Crystal record: Ca2VPtO6 (C2/m)

Ca2VPtO6 was built from Ca2TiPtO6 (C2/m; itself made from CaPtO3 by substitution) by replacing Ti by V.

Structure relaxed by PBEsol in the program VASP. Relaxed separately: the machine-learned potential PET-OMat-S.

Computing times, on virtual CPUs of a shared server
Method | k-points | One run
PBEsol (VASP) | 11×11×4 | 3.6 min on 16 CPUs
PET-OMat-S | n/a | under 1 s on 1 CPU
One run is the wall time to compute the 10-atom cell from scratch, at fixed geometry with those k-points, plus any analysis of its bands, orbitals and charges, which differs between methods.

The density of states is a broadened average over interpolated bands, and can be 20% or more from the value at the Fermi level itself. PBEsol often misses the gap of magnetic compounds like this one. The spins were started parallel, and another order may lie lower.

The crystal is monoclinic (C2/m). Its primitive cell in JSON:
{"lattice_angstrom": [[-0.0846, 4.919, -1.5229], [-0.0846, 4.919, 1.5229], [7.2632, -0.0093, 0.0]], "species": ["O", "O", "O", "O", "O", "O", "Ca", "Ca", "V", "Pt"], "fractional": [[0.6244, 0.6244, 0.947], [0.3756, 0.3756, 0.053], [0.3671, 0.3671, 0.4559], [0.6329, 0.6329, 0.5441], [0.9302, 0.9302, 0.7588], [0.0698, 0.0698, 0.2412], [0.2529, 0.2529, 0.7574], [0.7471, 0.7471, 0.2426], [0.0, 0.0, 0.0], [0.0, 0.0, 0.5]]}

Formation energy (eV/atom): PBEsol gives −2.229
Spin moment per atom (μB): PBEsol gives 0.10
Volume per atom (Å³): PBEsol gives 10.88, PET-OMat-S gives 11.46
Bulk modulus (GPa): PET-OMat-S gives 152
Density of states at E_F (states/eV per atom): PBEsol gives 0.28

It has no band gap in PBEsol, and the states at the Fermi level are mainly V d.

At 0 K, PET-OMat-S finds it unstable, with imaginary vibration at the zone centre (down to 80i cm⁻¹).